Computed properties of Ti6AgGe (P-6m2)

Ti6AgGe was built from Ti6AgSn (P-6m2) by replacing Sn by Ge.

Method
Structure relaxed by r2SCAN in our DFT code. Also run on that structure: the hybrid HSE06 (our DFT code) and LDA+SOC (VASP). Relaxed separately: PBEsol (our DFT code).

Computing times, on virtual CPUs of a shared AMD EPYC server
Method | k-points | One run
r2SCAN (our DFT code) | 8×8×8 | 73 s on 1 CPU
PBEsol (our DFT code) | 8×8×8 | 46 s on 1 CPU
LDA+SOC (VASP) | 8×8×8 | not given
MS1 (VASP) | 8×8×8 | not given
r2SCAN+SOC (our DFT code) | 8×8×8 | 2.1 min on 2 CPUs
HSE06 (our DFT code) | 7×7×7 | 2.3 min on 6 CPUs
HISS (our DFT code) | 7×7×7 | 2.6 min on 6 CPUs
PBEsol+DMFT (w2dynamics) | 8×8×8 | not given
One run is the wall time to compute the 8-atom cell from scratch, at fixed geometry with those k-points, plus any analysis of its bands, orbitals and charges, which differs between methods. DMFT's k-points and times are for primitive cells, which can have fewer atoms, and one run covers its bands and all the iterations of its loop.

HSE06 tends to make a metal's bands too wide and its moments too large, so a GGA is often nearer to measurement. The density of states is a broadened average over interpolated bands, and can be 20% or more from the value at the Fermi level itself. A review of the runs doubts the density of states, as the average over energy may be far from the value at the Fermi level itself, and can even change the other way.

Properties
Formation energy (eV/atom): r2SCAN gives −0.182, PBEsol gives −0.222
Volume per atom (Å³): r2SCAN gives 16.43, PBEsol gives 15.98
Bulk modulus (GPa): PBEsol gives 132
Density of states at E_F (states/eV per atom): r2SCAN gives 1.05, HSE06 gives 0.66, PBEsol gives 1.12, LDA+SOC gives 1.17
Shear modulus (GPa): PBEsol gives 48
Debye temperature from elasticity (K): PBEsol gives 374
Highest phonon at Γ (cm⁻¹): PBEsol gives 292

It has no band gap in r2SCAN, and the states at the Fermi level are mainly Ti d. It has none in HSE06 or HISS either. Dynamical mean-field theory (PBEsol+DMFT in w2dynamics; U = 3.7 eV and J = 0.57 eV on Ti d) describes the paramagnet at 600 K. Such results depend on U and J. The paramagnet is a Fermi liquid. It has a mass enhancement of 1.3 and no large unscreened d moment.

Stability
At 0 K, r2SCAN finds no imaginary vibration in a supercell of 96 atoms.

Structure
The crystal is hexagonal (P-6m2). Its primitive cell in extended XYZ format, in Å:
8
Lattice="5.6916 0 0 -2.8458 4.9291 0 0 0 4.6862" pbc="T T T"
Ti 1.374 2.493 0
Ti -1.374 2.493 0
Ti 0 4.873 0
Ti 4.266 0.823 2.343
Ti 1.425 0.823 2.343
Ti 2.846 3.283 2.343
Ag 0 0 0
Ge 0 3.286 2.343